Sc4TiCd5 (P4/mmm)

This crystal was modelled from Sc4ZrZn5 (P4/mmm) by replacing Zn by Cd, then replacing Zr by Ti.

Method
Structure relaxed by r2SCAN in our DFT code. Relaxed separately: PBEsol (our DFT code).

Computing times, on virtual CPUs of a shared AMD EPYC server
Method | k-points | One run
r2SCAN (our DFT code) | 9×9×2 | 2.1 min on 1 CPU
PBEsol (our DFT code) | 9×9×2 | 62 s on 1 CPU
r2SCAN (our DFT code, second run) | 9×9×2 | 93 s on 1 CPU
TM (VASP) | 9×9×2 | not given
One run is the wall time to compute the 10-atom cell from scratch, at fixed geometry with those k-points, plus any analysis of its bands, orbitals and charges, which differs between methods.

r2SCAN tends to overstate a metal's moments. Bulk Sc4TiCd5 was computed with parallel spins. At its relaxed geometry under PBEsol, the lower of two antiparallel starts ends within 15 meV per magnetic atom, so the true order is left open. That test may not hold for r2SCAN, which finds much larger moments.

Structure
The crystal is tetragonal (P4/mmm). Its primitive cell in JSON:
{"lattice_angstrom": [[3.5206, 0.0, 0.0], [0.0, 3.5206, 0.0], [0.0, 0.0, 17.1313]], "species": ["Sc", "Sc", "Sc", "Sc", "Cd", "Cd", "Cd", "Cd", "Cd", "Ti"], "fractional": [[0.0, 0.0, 0.1913], [0.0, 0.0, 0.8087], [0.0, 0.0, 0.3973], [0.0, 0.0, 0.6027], [0.5, 0.5, 0.5], [0.5, 0.5, 0.0919], [0.5, 0.5, 0.9081], [0.5, 0.5, 0.2944], [0.5, 0.5, 0.7056], [0.0, 0.0, 0.0]]}

Properties
Formation energy (eV/atom): r2SCAN gives −0.265, PBEsol gives −0.242
Spin moment per atom (μB): r2SCAN gives 0.16, PBEsol gives 0.07
Volume per atom (Å³): r2SCAN gives 21.23, PBEsol gives 20.52
Bulk modulus (GPa): r2SCAN gives 76, PBEsol gives 80

It has no band gap in r2SCAN, and the states at the Fermi level are mainly Sc d.

Stability
At 0 K, PBEsol finds no imaginary vibration at the zone centre, though the machine-learned potential MACE-MPA-0 finds it unstable, with imaginary vibration in a supercell of 40 atoms (down to 31i cm⁻¹).